Computed properties of NbSi7C8 (Cm)

This crystal was modelled from SnSi7C8 (Cm; itself made from SiC by substitution) by replacing Sn by Nb.

VASP relaxed the cell in r2SCAN, with PBE PAW potentials (C, Si, Nb_sv), a 520 eV cutoff, Gaussian smearing of 0.1 eV. A copy was also relaxed with PBEsol (VASP) and the machine-learned potential SevenNet-0.

Computing times, on virtual CPUs of a shared Intel Xeon server
Method | k-points | One run
r2SCAN (VASP) | 9×6×9 | 3.1 min on 6 CPUs
PBEsol (VASP) | 9×6×9 | 3.1 min on 4 CPUs
TPSS (VASP) | 9×6×9 | 9.5 min on 4 CPUs
SevenNet-0 | n/a | under 1 s on 1 CPU
One run is the wall time to compute the 16-atom cell from scratch, at fixed geometry with those k-points, plus any analysis of its bands, orbitals and charges, which differs between methods.

The formation energy's elemental references include diamond-cubic C. The density of states is a broadened average over interpolated bands, and can be 20% or more from the value at the Fermi level itself.

Monoclinic, Cm (No. 8), with a = 21.337 Å, b = 3.102 Å, c = 5.414 Å, β = 104.6°
C 2a (0.6353, 0, 0.968), 2a (0.3713, 0, 0.040), 2a (0.7501, 0, 0.747), 2a (0.9925, 0, 0.011), 2a (0.1248, 0, 0.456), 2a (0.8751, 0, 0.543), 2a (0.2523, 0, 0.257), 2a (0.4956, 0, 0.475)
Si 2a (0.2797, 0, 0.948), 2a (0.6580, 0, 0.654), 2a (0.9020, 0, 0.906), 2a (0.0302, 0, 0.367), 2a (0.7827, 0, 0.450), 2a (0.1606, 0, 0.162), 2a (0.4039, 0, 0.401)
Nb 2a (0.5341, 0, 0.864)

At 0 K, SevenNet-0 finds no imaginary vibration in a supercell of 64 atoms.

Formation energy (eV/atom): r2SCAN gives −0.189, PBEsol gives −0.102, SevenNet-0 gives −0.203
Volume per atom (Å³): r2SCAN gives 10.83, PBEsol gives 10.82, SevenNet-0 gives 10.92
Bulk modulus (GPa): SevenNet-0 gives 195
Density of states within 0.4 eV of E_F (states/eV per atom): r2SCAN gives 0.17, PBEsol gives 0.18

It has no band gap in r2SCAN, and the states at the Fermi level are mainly Nb d.